Relaxed structures: YGe2SbTe5

In YGe2SbTe5, one Sb atom in 4 was replaced by Zn or Pb. All runs used one cell of 36 atoms, in which the atoms and the lattice relaxed.

Zn substituting for Sb in YGe2SbTe5 (P3m1), 1 in 4, relaxed in rev-vdW-DF2 (VASP):
{"group": "P3m1", "cell": {"a": 8.483, "c": 17.409}, "sites": [["Ge", "1b", "1/3", "2/3", 0.092], ["Ge", "1c", "2/3", "1/3", 0.8876], ["Ge", "3d", 0.1651, 0.3303, 0.8928], ["Ge", "3d", 0.3347, 0.1673, 0.0952], ["Sb", "3d", 0.5001, 0.0002, 0.6799], ["Te", "1a", 0, 0, 0.0059], ["Te", "1b", "1/3", "2/3", 0.4185], ["Te", "1b", "1/3", "2/3", 0.8057], ["Te", "1c", "2/3", "1/3", 0.2092], ["Te", "1c", "2/3", "1/3", 0.5814], ["Te", "3d", 0.1666, 0.3333, 0.5865], ["Te", "3d", 0.1671, 0.3341, 0.2092], ["Te", "3d", 0.3264, 0.1632, 0.803], ["Te", "3d", 0.3327, 0.1663, 0.4204], ["Te", "3d", 0.5005, 0.0009, 0.0044], ["Y", "1a", 0, 0, 0.3189], ["Y", "3d", 0.0006, 0.5003, 0.3195], ["Zn", "1a", 0, 0, 0.6482]]}

Pb substituting for Sb in YGe2SbTe5 (P3m1), 1 in 4, relaxed in rev-vdW-DF2 (VASP):
{"group": "P3m1", "cell": {"a": 8.533, "c": 17.38}, "sites": [["Ge", "1b", "1/3", "2/3", 0.0979], ["Ge", "1c", "2/3", "1/3", 0.8976], ["Ge", "3d", 0.166, 0.3321, 0.8932], ["Ge", "3d", 0.3331, 0.1666, 0.0958], ["Pb", "1a", 0, 0, 0.6816], ["Sb", "3d", 0.005, 0.5025, 0.6733], ["Te", "1a", 0, 0, 0.0051], ["Te", "1b", "1/3", "2/3", 0.4136], ["Te", "1b", "1/3", "2/3", 0.8036], ["Te", "1c", "2/3", "1/3", 0.2073], ["Te", "1c", "2/3", "1/3", 0.5784], ["Te", "3d", 0.0014, 0.5007, 0.0067], ["Te", "3d", 0.1657, 0.3315, 0.2083], ["Te", "3d", 0.17, 0.34, 0.5773], ["Te", "3d", 0.3342, 0.1671, 0.4185], ["Te", "3d", 0.3388, 0.1694, 0.8074], ["Y", "1a", 0, 0, 0.3199], ["Y", "3d", 0.5006, 0.0012, 0.3178]]}
